Relaxed structures: Mo6InAs

In Mo6InAs, one In atom in 4 was replaced by Si, Ga or Hg. All runs used one cell of 32 atoms, in which the atoms and the lattice relaxed.

Mo6InAs (Pm-3), relaxed in PBEsol:
{"group": "Pm-3", "cell": {"a": 4.983}, "sites": [["As", "1a", 0, 0, 0], ["In", "1b", 0.5, 0.5, 0.5], ["Mo", "6g", 0, 0.2435, 0.5]]}

Si substituting for In in Mo6InAs (Pm-3), 1 in 4, relaxed in PBEsol:
{"group": "Im-3", "cell": {"a": 9.917}, "sites": [["As", "8c", 0.25, 0.25, 0.25], ["In", "6b", 0, 0, 0.5], ["Mo", "24g", 0, 0.2433, 0.1255], ["Mo", "24g", 0, 0.2499, 0.3712], ["Si", "2a", 0, 0, 0]]}

Ga substituting for In in Mo6InAs (Pm-3), 1 in 4, relaxed in PBEsol:
{"group": "Im-3", "cell": {"a": 9.929}, "sites": [["As", "8c", 0.25, 0.25, 0.25], ["Ga", "2a", 0, 0, 0], ["In", "6b", 0, 0, 0.5], ["Mo", "24g", 0, 0.2451, 0.1262], ["Mo", "24g", 0, 0.2499, 0.3713]]}

Hg substituting for In in Mo6InAs (Pm-3), 1 in 4, relaxed in PBEsol:
{"group": "Im-3", "cell": {"a": 9.966}, "sites": [["As", "8c", 0.25, 0.25, 0.25], ["Hg", "2a", 0, 0, 0], ["In", "6b", 0, 0, 0.5], ["Mo", "24g", 0, 0.2498, 0.1286], ["Mo", "24g", 0, 0.2502, 0.3717]]}
